Relaxed structures: Rb2Sn2H5Br

In Rb2Sn2H5Br at 1 GPa, every Rb atom was replaced by K or Tl. Each began in the structure of Rb2Sn2H5Br, and the atoms and the lattice relaxed at 1 GPa within its symmetry.

Rb2Sn2H5Br (P4/mmm), at 1 GPa, relaxed in r2SCAN (VASP):
{"group": "P4/mmm", "cell": {"a": 4.488, "c": 10.302}, "sites": [["Br", "1b", 0, 0, 0.5], ["H", "1a", 0, 0, 0], ["H", "4i", 0, 0.5, 0.1904], ["Rb", "1c", 0.5, 0.5, 0], ["Rb", "1d", 0.5, 0.5, 0.5], ["Sn", "2g", 0, 0, 0.1965]]}

Rb2Sn2H5Br (P4/mmm), at 1 GPa, relaxed in WC (GPAW):
{"group": "P4/mmm", "cell": {"a": 4.434, "c": 10.127}, "sites": [["Br", "1b", 0, 0, 0.5], ["H", "1a", 0, 0, 0], ["H", "4i", 0, 0.5, 0.1954], ["Rb", "1c", 0.5, 0.5, 0], ["Rb", "1d", 0.5, 0.5, 0.5], ["Sn", "2g", 0, 0, 0.1993]]}

Rb2Sn2H5Br (P4/mmm), at 1 GPa, relaxed in r2SCAN+rVV10 (VASP):
{"group": "P4/mmm", "cell": {"a": 4.46, "c": 10.178}, "sites": [["Br", "1b", 0, 0, 0.5], ["H", "1a", 0, 0, 0], ["H", "4i", 0, 0.5, 0.196], ["Rb", "1c", 0.5, 0.5, 0], ["Rb", "1d", 0.5, 0.5, 0.5], ["Sn", "2g", 0, 0, 0.199]]}

K2Sn2H5Br (P4/mmm), at 1 GPa, relaxed in r2SCAN (VASP):
{"group": "P4/mmm", "cell": {"a": 4.315, "c": 11.03}, "sites": [["Br", "1b", 0, 0, 0.5], ["H", "1a", 0, 0, 0], ["H", "4i", 0, 0.5, 0.153], ["K", "1c", 0.5, 0.5, 0], ["K", "1d", 0.5, 0.5, 0.5], ["Sn", "2g", 0, 0, 0.1824]]}

K2Sn2H5Br (P4/mmm), at 1 GPa, relaxed in PBE (VASP):
{"group": "P4/mmm", "cell": {"a": 4.361, "c": 11.017}, "sites": [["Br", "1b", 0, 0, 0.5], ["H", "1a", 0, 0, 0], ["H", "4i", 0, 0.5, 0.1561], ["K", "1c", 0.5, 0.5, 0], ["K", "1d", 0.5, 0.5, 0.5], ["Sn", "2g", 0, 0, 0.1844]]}

K2Sn2H5Br (P4/mmm), at 1 GPa, relaxed in WC (GPAW):
{"group": "P4/mmm", "cell": {"a": 4.279, "c": 10.657}, "sites": [["Br", "1b", 0, 0, 0.5], ["H", "1a", 0, 0, 0], ["H", "4i", 0, 0.5, 0.1614], ["K", "1c", 0.5, 0.5, 0], ["K", "1d", 0.5, 0.5, 0.5], ["Sn", "2g", 0, 0, 0.1888]]}

K2Sn2H5Br (P4/mmm), at 1 GPa, relaxed in r2SCAN+rVV10 (VASP):
{"group": "P4/mmm", "cell": {"a": 4.301, "c": 10.813}, "sites": [["Br", "1b", 0, 0, 0.5], ["H", "1a", 0, 0, 0], ["H", "4i", 0, 0.5, 0.1571], ["K", "1c", 0.5, 0.5, 0], ["K", "1d", 0.5, 0.5, 0.5], ["Sn", "2g", 0, 0, 0.1857]]}

Tl2Sn2H5Br (P4/mmm), at 1 GPa, relaxed in r2SCAN (VASP):
{"group": "P4/mmm", "cell": {"a": 4.387, "c": 10.231}, "sites": [["Br", "1b", 0, 0, 0.5], ["H", "1a", 0, 0, 0], ["H", "4i", 0, 0.5, 0.1792], ["Sn", "2g", 0, 0, 0.1914], ["Tl", "1c", 0.5, 0.5, 0], ["Tl", "1d", 0.5, 0.5, 0.5]]}

Tl2Sn2H5Br (P4/mmm), at 1 GPa, relaxed in PBE (VASP):
{"group": "P4/mmm", "cell": {"a": 4.423, "c": 10.425}, "sites": [["Br", "1b", 0, 0, 0.5], ["H", "1a", 0, 0, 0], ["H", "4i", 0, 0.5, 0.1736], ["Sn", "2g", 0, 0, 0.1894], ["Tl", "1c", 0.5, 0.5, 0], ["Tl", "1d", 0.5, 0.5, 0.5]]}

Tl2Sn2H5Br (P4/mmm), at 1 GPa, relaxed in WC (GPAW):
{"group": "P4/mmm", "cell": {"a": 4.315, "c": 9.967}, "sites": [["Br", "1b", 0, 0, 0.5], ["H", "1a", 0, 0, 0], ["H", "4i", 0, 0.5, 0.1837], ["Sn", "2g", 0, 0, 0.1948], ["Tl", "1c", 0.5, 0.5, 0], ["Tl", "1d", 0.5, 0.5, 0.5]]}

Tl2Sn2H5Br (P4/mmm), at 1 GPa, relaxed in r2SCAN+rVV10 (VASP):
{"group": "P4/mmm", "cell": {"a": 4.361, "c": 10.055}, "sites": [["Br", "1b", 0, 0, 0.5], ["H", "1a", 0, 0, 0], ["H", "4i", 0, 0.5, 0.1856], ["Sn", "2g", 0, 0, 0.1945], ["Tl", "1c", 0.5, 0.5, 0], ["Tl", "1d", 0.5, 0.5, 0.5]]}
